Relaxed structures: Hf4ZrSe8Te2

One point defect at a time was put into a sheet of Hf4ZrSe8Te2: Se vacancy (site 8 of 8); Zr-on-Hf antisite (site 2 of 4). The perfect cell has 30 atoms. Its lattice was held, and the atoms relaxed.

A sheet of Hf4ZrSe8Te2, relaxed in PBEsol:
30
Lattice="16.3866 0.014 0 -0.8498 7.3829 0 0 0 16.6449" pbc="T T F"
Te 15.061 1.756 6.456
Te 14.636 5.447 6.456
Se 5.226 2.48 6.747
Se 11.595 3.2 6.741
Se 4.801 6.171 6.747
Se 11.17 6.892 6.741
Se 2.147 0.23 6.794
Se 8.622 0.993 6.751
Se 1.722 3.921 6.794
Se 8.197 4.685 6.751
Hf 6.489 0.737 8.334
Hf 12.86 1.493 8.326
Zr 3.091 2.248 8.308
Hf 9.471 2.955 8.31
Hf -0.42 3.64 8.323
Hf 6.064 4.428 8.334
Hf 12.435 5.184 8.326
Zr 2.666 5.939 8.308
Hf 9.046 6.646 8.31
Hf -0.845 7.332 8.323
Se 13.785 3.446 9.831
Se 13.36 7.138 9.831
Se 4.387 0.494 9.91
Se 10.758 1.243 9.888
Se 7.351 2.719 9.894
Se 3.962 4.186 9.91
Se 10.333 4.935 9.888
Se 6.926 6.411 9.894
Te 0.884 1.996 10.195
Te 0.459 5.687 10.195

A neutral Se vacancy (site 8 of 8) in a sheet of Hf4ZrSe8Te2, 30-atom cell, relaxed in PBEsol:
29
Lattice="16.3866 0.014 0 -0.8498 7.3829 0 0 0 16.6449" pbc="T T F"
Te 15.155 1.713 6.527
Te 14.75 5.514 6.537
Se 8.578 0.986 6.628
Se 11.609 3.195 6.59
Se 8.174 4.674 6.583
Se 11.172 6.879 6.634
Se 5.133 2.453 6.748
Se 4.713 6.17 6.745
Se 1.822 3.948 6.957
Hf 12.779 1.518 8.228
Hf 9.429 2.936 8.189
Hf 6.184 4.467 8.222
Hf 12.351 5.115 8.222
Hf 9.038 6.658 8.185
Hf 6.495 0.754 8.28
Hf -0.399 3.604 8.396
Zr 3.267 2.427 8.56
Zr 2.864 5.796 8.556
Hf 15.203 7.295 8.58
Se 10.702 1.235 9.792
Se 7.398 2.746 9.84
Se 13.709 3.421 9.789
Se 10.293 4.928 9.785
Se 6.963 6.409 9.834
Se 13.118 7.098 9.915
Se 4.435 0.521 9.969
Se 4.157 4.244 10.116
Te 0.906 1.949 10.215
Te 0.471 5.745 10.188
